Relaxed structures: Ni2Ge

In Ni2Ge, one Ge atom in 12 was replaced by Cd or Pb. All runs used one cell of 36 atoms, in which the atoms and the lattice relaxed.

Cd substituting for Ge in Ni2Ge (P63/mmc), 1 in 12, relaxed in r2SCAN:
{"group": "P-62m", "cell": {"a": 6.934, "c": 10.084}, "sites": [["Cd", "1b", 0, 0, 0.5], ["Ge", "1a", 0, 0, 0], ["Ge", "2c", "1/3", "2/3", 0], ["Ge", "2d", "1/3", "2/3", 0.5], ["Ge", "6i", 0, 0.6692, 0.2545], ["Ni", "2e", 0, 0, 0.2354], ["Ni", "3f", 0, 0.6672, 0], ["Ni", "3g", 0, 0.6487, 0.5], ["Ni", "4h", "1/3", "2/3", 0.2464], ["Ni", "6i", 0, 0.3364, 0.1234], ["Ni", "6i", 0, 0.3372, 0.3712]]}

Cd substituting for Ge in Ni2Ge (P63/mmc), 1 in 12, relaxed in PBEsol:
{"group": "P-62m", "cell": {"a": 6.92, "c": 10.041}, "sites": [["Cd", "1b", 0, 0, 0.5], ["Ge", "1a", 0, 0, 0], ["Ge", "2c", "1/3", "2/3", 0], ["Ge", "2d", "1/3", "2/3", 0.5], ["Ge", "6i", 0, 0.6688, 0.2541], ["Ni", "2e", 0, 0, 0.2367], ["Ni", "3f", 0, 0.6672, 0], ["Ni", "3g", 0, 0.6494, 0.5], ["Ni", "4h", "1/3", "2/3", 0.2467], ["Ni", "6i", 0, 0.3361, 0.1235], ["Ni", "6i", 0, 0.337, 0.3715]]}

Pb substituting for Ge in Ni2Ge (P63/mmc), 1 in 12, relaxed in r2SCAN:
{"group": "P-62m", "cell": {"a": 6.95, "c": 10.138}, "sites": [["Ge", "1a", 0, 0, 0], ["Ge", "2c", "1/3", "2/3", 0], ["Ge", "2d", "1/3", "2/3", 0.5], ["Ge", "6i", 0, 0.6674, 0.2503], ["Ni", "2e", 0, 0, 0.2331], ["Ni", "3f", 0, 0.6674, 0], ["Ni", "3g", 0, 0.6473, 0.5], ["Ni", "4h", "1/3", "2/3", 0.248], ["Ni", "6i", 0, 0.3373, 0.1232], ["Ni", "6i", 0, 0.338, 0.3704], ["Pb", "1b", 0, 0, 0.5]]}

Pb substituting for Ge in Ni2Ge (P63/mmc), 1 in 12, relaxed in PBEsol:
{"group": "P-62m", "cell": {"a": 6.937, "c": 10.091}, "sites": [["Ge", "1a", 0, 0, 0], ["Ge", "2c", "1/3", "2/3", 0], ["Ge", "2d", "1/3", "2/3", 0.5], ["Ge", "6i", 0, 0.6673, 0.2502], ["Ni", "2e", 0, 0, 0.2342], ["Ni", "3f", 0, 0.6673, 0], ["Ni", "3g", 0, 0.6476, 0.5], ["Ni", "4h", "1/3", "2/3", 0.2482], ["Ni", "6i", 0, 0.337, 0.1233], ["Ni", "6i", 0, 0.3379, 0.3707], ["Pb", "1b", 0, 0, 0.5]]}
